Relaxed structures: Ti2AlC

In Ti2AlC, every Ti atom was replaced by V or Nb. Each began in the structure of Ti2AlC, and the atoms and the lattice relaxed within its symmetry.

V2AlC (P63/mmc), held on the lattice of Ti2AlC, relaxed in PBEsol (our DFT code):
{"group": "P6_3/mmc", "cell": {"a": 3.038, "c": 13.631}, "sites": [["Al", "2d", "1/3", "2/3", 0.75], ["C", "2a", 0, 0, 0], ["V", "4f", "1/3", "2/3", 0.0792]]}

V2AlC (P63/mmc), held on the lattice of Ti2AlC, relaxed in PBE (Quantum ESPRESSO):
{"group": "P6_3/mmc", "cell": {"a": 3.066, "c": 13.737}, "sites": [["Al", "2d", "1/3", "2/3", 0.75], ["C", "2a", 0, 0, 0], ["V", "4f", "1/3", "2/3", 0.0793]]}
